Computed properties of NbRh2Pd (P4/mmm)

NbRh2Pd was built from TiRh2Pd (P4/mmm) by replacing Ti by Nb.

Method
The geometry is from r2SCAN (our DFT code, 500 eV cutoff) under symmetry constraints. Values from the hybrid HSE06 (our DFT code) follow a separate relaxation.

Computing times, on virtual CPUs of a shared AMD EPYC server
Method | k-points | One run
r2SCAN (our DFT code) | 10×10×10 | 33 s on 1 CPU
r2SCAN-L (VASP) | 10×10×10 | not given
LAK (VASP) | 10×10×10 | not given
HSE06 (our DFT code) | 8×8×8 | 29 s on 4 CPUs
RPA@r2SCAN (VASP) | n/a | not given
One run is the wall time to compute the 4-atom cell from scratch, at fixed geometry with those k-points, plus any analysis of its bands, orbitals and charges, which differs between methods. The RPA's time for a cell covers about twenty starts of its program, on the primitive cell and several k-meshes, which count as one run.

The plasma energy is the unscreened one, from the bands' slopes on the Fermi surface, which was sampled on a fine grid of its own, and not on the k-mesh. It is not the plasmon's energy, which is shifted by transitions between bands. Among metals that have been measured, Drude fits to optical data mostly come within 10% of such values for simple and noble metals. They are up to about 40% lower for transition metals and their compounds, and lower still for strongly correlated ones. The mean over directions is a root mean square. The resistivity is only the part that phonons cause in a perfect, ordered crystal, by the Boltzmann equation with harmonic phonons and no thermal expansion. In tests, half of 74 compounds measured 1.1 to 2 times r2SCAN's value, or 1.2 to 2.1 times PBEsol's, in part from their defects. A quarter measured more, carbides often several times as much, and a few about a third less than was computed. The mean over directions is the inverse of the mean conductivity, and is near a polycrystal's value. HSE06 tends to make a metal's bands too wide and its moments too large, so a GGA is often nearer to measurement.

Structure
data_NbRh2Pd
_symmetry_space_group_name_H-M 'P4/mmm'
_symmetry_Int_Tables_number 123
_cell_length_a 3.94
_cell_length_b 3.94
_cell_length_c 3.79
_cell_angle_alpha 90
_cell_angle_beta 90
_cell_angle_gamma 90
loop_
_atom_site_label
_atom_site_fract_x
_atom_site_fract_y
_atom_site_fract_z
Nb1 0 0 0
Rh1 0 0.5 0.5
Pd1 0.5 0.5 0

Properties
Formation energy (eV/atom): r2SCAN gives −0.492, HSE06 gives −0.601
Volume per atom (Å³): r2SCAN gives 14.71, HSE06 gives 14.49
Resistivity from phonons at 300 K (mean over directions), in μΩ cm: r2SCAN gives 19.7
Drude plasma energy (mean over directions), in eV: r2SCAN gives 4.77

It has no band gap in r2SCAN, and the states at the Fermi level are mainly Rh d and Pd d. It has none in HSE06 either.

Stability
At 0 K, r2SCAN finds no imaginary vibration in a supercell of 144 atoms. The RPA's numerical error is about 5 meV per atom in a crystal with a clear gap and 15 in one without, or at times three times that, so it doesn't resolve smaller differences. In RPA@r2SCAN (VASP), at the r2SCAN geometry, this crystal's formation energy from the elements is −0.477 eV/atom.